Relaxed structures: GaGeTe

One point defect at a time was put into a sheet of GaGeTe: Ga vacancy; Ge vacancy; Te vacancy. The perfect cell has 24 atoms. Its lattice was held, and the atoms relaxed.

A sheet of GaGeTe, relaxed in PBEsol (GPAW):
24
Lattice="8.0997 0 0 -4.0498 7.0145 0 0 0 21.2426" pbc="T T F"
Te 0 0 6.511
Te 4.05 0 6.511
Te -2.025 3.507 6.511
Te 2.025 3.507 6.511
Ga 0 2.338 7.78
Ga 4.05 2.338 7.78
Ga -2.025 5.845 7.78
Ga 2.025 5.845 7.78
Ge 0 2.338 10.22
Ge 4.05 2.338 10.22
Ge -2.025 5.845 10.22
Ge 2.025 5.845 10.22
Ge 2.025 1.169 11.023
Ge 6.075 1.169 11.023
Ge 0 4.676 11.023
Ge 4.05 4.676 11.023
Ga 2.025 1.169 13.463
Ga 6.075 1.169 13.463
Ga 0 4.676 13.463
Ga 4.05 4.676 13.463
Te 0 0 14.732
Te 4.05 0 14.732
Te -2.025 3.507 14.732
Te 2.025 3.507 14.732

A neutral Ga vacancy in a sheet of GaGeTe, 24-atom cell, spin-polarized, relaxed in PBEsol (GPAW):
23
Lattice="8.0997 0 0 -4.0498 7.0145 0 0 0 21.2426" pbc="T T F"
Te 2.331 3.94 6.341
Te 5.762 3.94 6.341
Te 4.046 0.153 6.545
Te -0.003 1.005 7.524
Ga 4.046 2.506 7.764
Ga -2.123 6.1 7.803
Ga 2.116 6.1 7.803
Ge -0.003 1.94 10.112
Ge 4.046 2.282 10.2
Ge -1.987 5.698 10.198
Ge 1.981 5.698 10.198
Ge -0.003 4.369 10.806
Ge 2.09 0.999 11.025
Ge 6.003 0.999 11.025
Ge 4.046 4.606 11.023
Ga -0.003 4.382 13.288
Ga 2.02 1.034 13.456
Ga 6.073 1.034 13.456
Ga 4.046 4.574 13.454
Te -0.003 6.745 14.572
Te 2.024 3.37 14.701
Te 6.069 3.37 14.701
Te 4.046 6.903 14.742

A neutral Ge vacancy in a sheet of GaGeTe, 24-atom cell, relaxed in PBEsol (GPAW):
23
Lattice="8.0997 0 0 -4.0498 7.0145 0 0 0 21.2426" pbc="T T F"
Te 4.05 0 6.477
Te 0 0.255 6.906
Te -1.804 3.38 6.906
Te 1.804 3.38 6.906
Ga 4.05 2.332 7.762
Ga -2.02 5.848 7.762
Ga 2.02 5.848 7.762
Ga 0 2.338 8.924
Ge 4.05 2.316 10.185
Ge -2.006 5.856 10.185
Ge 2.006 5.856 10.185
Ge 1.871 1.258 10.802
Ge 6.229 1.258 10.802
Ge 0 4.499 10.802
Ge 4.05 4.676 10.923
Ga 1.939 1.219 13.265
Ga 6.161 1.219 13.265
Ga 0 4.577 13.265
Ga 4.05 4.676 13.364
Te 4.05 0 14.364
Te 0 0.008 14.626
Te -2.018 3.503 14.626
Te 2.018 3.503 14.626

A neutral Te vacancy in a sheet of GaGeTe, 24-atom cell, relaxed in PBEsol (GPAW):
23
Lattice="8.0997 0 0 -4.0498 7.0145 0 0 0 21.2426" pbc="T T F"
Te 4.063 0.065 6.509
Te 6.02 3.455 6.509
Te 1.872 3.59 6.73
Ga -0.209 1.849 7.703
Ga 2.34 6.263 7.703
Ga 3.925 2.405 7.797
Ga -1.625 5.609 7.909
Ge -0.048 2.3 10.151
Ge 4.062 2.326 10.232
Ge 2.03 5.898 10.151
Ge -2.069 5.865 10.281
Ge 0.02 4.66 10.905
Ge 1.999 1.211 11.011
Ge 3.996 4.67 11.011
Ge 6.064 1.17 11.1
Ga -0.005 4.674 13.386
Ga 1.98 1.159 13.452
Ga 6.026 1.192 13.522
Ga 4.031 4.712 13.452
Te 2.004 3.514 14.686
Te -2.032 3.56 14.716
Te -0.054 6.987 14.716
Te 8.068 0.013 14.76
